Relaxed structures: SnPtTe4

One point defect at a time was put into SnPtTe4: Sn vacancy; Te vacancy (next to 2 Pt and 1 Sn); Sn-on-Pt antisite. The perfect cell has 24 atoms. Its lattice was held, and the atoms relaxed.

A neutral Sn vacancy in SnPtTe4 (P2/m), 24-atom cell, relaxed in PBE+D3(BJ):
{"group": "C2/m", "cell": {"a": 10.759, "b": 16.564, "c": 8.983, "beta": 126.0}, "sites": [["Pt", "8j", 0.2491, 0.1256, 0.5082], ["Sn", "2b", 0, 0.5, 0], ["Sn", "4g", 0, 0.242, 0], ["Te", "4i", 0.0438, 0, 0.3709], ["Te", "4i", 0.0446, 0.5, 0.3556], ["Te", "8j", 0.041, 0.2529, 0.3563], ["Te", "8j", 0.2356, 0.1141, 0.197], ["Te", "8j", 0.2423, 0.3715, 0.1845]]}

A neutral Te vacancy (next to 2 Pt and 1 Sn) in SnPtTe4 (P2/m), 24-atom cell, relaxed in PBE+D3(BJ):
23
Lattice="-5.3366 0 -7.2255 5.4218 0 -7.3091 5.3792 -8.282 -0.0418" pbc="T T T"
Te 3.837 -6.13 -13.125
Te 1.326 0 -12.196
Te 1.627 -4.06 -11.959
Pt 5.436 -6.209 -10.957
Pt 0.057 -2.073 -10.916
Te -1.411 0 -9.859
Te 4.053 -4.138 -9.849
Te 7.07 -6.306 -8.755
Te 1.65 -6.233 -8.679
Te 1.69 -1.976 -8.713
Sn 5.005 0 -7.693
Sn 5.504 -4.17 -7.294
Sn 0.125 -4.112 -7.253
Sn 0.05 0 -7.257
Te 3.795 -2.152 -5.858
Te 3.822 -6.216 -5.705
Te -1.557 -2.066 -5.663
Te 1.585 -4.222 -4.692
Te 1.38 0 -4.583
Pt 5.484 -6.129 -3.644
Pt 0.105 -2.153 -3.602
Te 4.01 -4.144 -2.582
Te 1.608 -2.049 -1.411

A neutral Sn-on-Pt antisite in SnPtTe4 (P2/m), 24-atom cell, relaxed in PBE+D3(BJ):
{"group": "C2/m", "cell": {"a": 10.759, "b": 16.564, "c": 8.983, "beta": 126.0}, "sites": [["Pt", "2d", 0, 0.5, 0.5], ["Pt", "4h", 0, 0.2501, 0.5], ["Sn", "2c", 0, 0, 0.5], ["Sn", "8j", 0.245, 0.3758, 0.9974], ["Te", "4i", 0.0018, 0.5, 0.1967], ["Te", "4i", 0.0029, 0, 0.8287], ["Te", "8j", 0.0082, 0.2453, 0.811], ["Te", "8j", 0.2035, 0.3749, 0.6407], ["Te", "8j", 0.2241, 0.1352, 0.6553]]}
